Crystal record: Nb4Al2BC (P312)

Nb4Al2BC was built from Nb2GaC (P63/mmc) by replacing 50% of the C by B in an ordered pattern, then rearranging the B and C atoms into a pattern of space group P312, then replacing Ga by Al.

Method
We optimised the atoms and lattice with plane-wave r2SCAN in VASP, keeping the symmetry. For comparison we relaxed it with the machine-learned potential MACE-MPA-0.

Computing times, on virtual CPUs of a shared Intel Xeon server
Method | k-points | One run
r2SCAN (VASP) | 7×7×2 | 3.3 min on 8 CPUs
OFR2 (VASP) | 7×7×2 | 4.6 min on 6 CPUs
MACE-MPA-0 | n/a | 1 s on 1 CPU
One run is the wall time to compute the 24-atom cell from scratch, at fixed geometry with those k-points, plus any analysis of its bands, orbitals and charges, which differs between methods.

The formation energy's elemental references include diamond-cubic C. The density of states is a broadened average over interpolated bands, and can be 20% or more from the value at the Fermi level itself.

Properties
Formation energy (eV/atom): r2SCAN gives −0.581, MACE-MPA-0 gives −0.518
Volume per atom (Å³): r2SCAN gives 14.89, MACE-MPA-0 gives 15.08
Bulk modulus (GPa): MACE-MPA-0 gives 149
Density of states within 0.4 eV of E_F (states/eV per atom): r2SCAN gives 0.33

It has no band gap in r2SCAN, and the states at the Fermi level are mainly Nb d.

Stability
At 0 K, MACE-MPA-0 finds no imaginary vibration at the zone centre.

Structure
data_Nb4Al2BC
_symmetry_space_group_name_H-M 'P312'
_symmetry_Int_Tables_number 149
_cell_length_a 5.435
_cell_length_b 5.435
_cell_length_c 13.972
_cell_angle_alpha 90
_cell_angle_beta 90
_cell_angle_gamma 120
loop_
_atom_site_label
_atom_site_fract_x
_atom_site_fract_y
_atom_site_fract_z
B1 0 0 0
B2 0.3333 0.6667 0
C1 0.6667 0.3333 0
B3 0 0 0.5
C2 0.3333 0.6667 0.5
C3 0.6667 0.3333 0.5
Al1 0.0011 0.3318 0.2506
Nb1 0.3387 0.0001 0.5894
Nb2 0.6665 0.0058 0.0907